Ir3PtCu4 (C2/m)

The starting structure is that of Ir (Fm-3m), with 1/2 of the Ir replaced by Cu and 1/8 of the Ir replaced by Pt in one ordered arrangement.

We optimised the atoms and lattice with plane-wave r2SCAN in our DFT code, keeping the symmetry. For comparison we relaxed it with PBEsol (our DFT code), the machine-learned potential PET-OMAD-S and the hybrid HISS (our DFT code).

Computing times, on virtual CPUs of a shared AMD EPYC server
Method | k-points | One run
r2SCAN (our DFT code) | 9×9×10 | 1.9 min on 2 CPUs
r2SCAN (VASP) | 9×9×10 | not given
PBEsol (our DFT code) | 9×9×10 | 2.2 min on 1 CPU
SCAN+rVV10 (VASP) | 9×9×10 | not given
TPSS (VASP) | 9×9×10 | not given
HISS (our DFT code) | 9×9×10 | 2.4 min on 16 CPUs
HSE06 (our DFT code) | 9×9×10 | 83 s on 16 CPUs
PET-OMAD-S | n/a | under 1 s on 1 CPU
One run is the wall time to compute the 8-atom cell from scratch, at fixed geometry with those k-points, plus any analysis of its bands, orbitals and charges, which differs between methods.

HISS tends to make a metal's bands too wide and its moments too large, so a GGA is often nearer to measurement. HISS is a doubly range-separated hybrid on PBE, with exact exchange only at middle range. The density of states is a broadened average over interpolated bands, and can be 20% or more from the value at the Fermi level itself.

data_Ir3PtCu4
_symmetry_space_group_name_H-M 'C2/m'
_symmetry_Int_Tables_number 12
_cell_length_a 7.422
_cell_length_b 7.499
_cell_length_c 5.283
_cell_angle_alpha 90
_cell_angle_beta 133.91
_cell_angle_gamma 90
loop_
_atom_site_label
_atom_site_fract_x
_atom_site_fract_y
_atom_site_fract_z
Cu1 0 0 0
Cu2 0 0.5 0.5
Cu3 0.25 0.25 0.5
Ir1 0.25 0.25 0
Ir2 0 0.5 0
Pt1 0 0 0.5

Formation energy (eV/atom): r2SCAN gives 0.146, PBEsol gives 0.169, PET-OMAD-S gives 0.125
Bulk modulus (GPa): PBEsol gives 256, PET-OMAD-S gives 236
Density of states within 0.4 eV of E_F (states/eV per atom): r2SCAN gives 1.05, PBEsol gives 1.10, HISS gives 0.63
Shear modulus (GPa): PBEsol gives 84, PET-OMAD-S gives 91

At 0 K, PBEsol finds no imaginary vibration at the zone centre. In r2SCAN it is unstable against its elements.